Relaxed structures: LaOCl

In LaOCl, every Cl atom was replaced by F or I. Each began in the structure of LaOCl, and the atoms and the lattice relaxed within its symmetry.

LaOCl (P4/nmm), relaxed in LAK (VASP):
{"group": "P4/nmm", "origin": 2, "cell": {"a": 4.161, "c": 6.992}, "sites": [["Cl", "2c", 0.25, 0.25, 0.3701], ["La", "2c", 0.25, 0.25, 0.8256], ["O", "2a", 0.25, 0.75, 0]]}

LaOF (P4/nmm), unstable to distortion according to a learned potential, relaxed in PBE (VASP):
{"group": "P4/nmm", "origin": 2, "cell": {"a": 4.033, "c": 6.018}, "sites": [["F", "2c", 0.25, 0.25, 0.3914], ["La", "2c", 0.25, 0.25, 0.7947], ["O", "2a", 0.25, 0.75, 0]]}

LaOF (P4/nmm), unstable to distortion according to a learned potential, relaxed in LAK (VASP):
{"group": "P4/nmm", "origin": 2, "cell": {"a": 4.011, "c": 6.061}, "sites": [["F", "2c", 0.25, 0.25, 0.385], ["La", "2c", 0.25, 0.25, 0.792], ["O", "2a", 0.25, 0.75, 0]]}

LaOI (P4/nmm), relaxed in PBE (VASP):
{"group": "P4/nmm", "origin": 2, "cell": {"a": 4.163, "c": 10.186}, "sites": [["I", "2c", 0.25, 0.25, 0.3053], ["La", "2c", 0.25, 0.25, 0.8831], ["O", "2a", 0.25, 0.75, 0]]}

LaOI (P4/nmm), relaxed in LAK (VASP):
{"group": "P4/nmm", "origin": 2, "cell": {"a": 4.207, "c": 9.543}, "sites": [["I", "2c", 0.25, 0.25, 0.3285], ["La", "2c", 0.25, 0.25, 0.8747], ["O", "2a", 0.25, 0.75, 0]]}
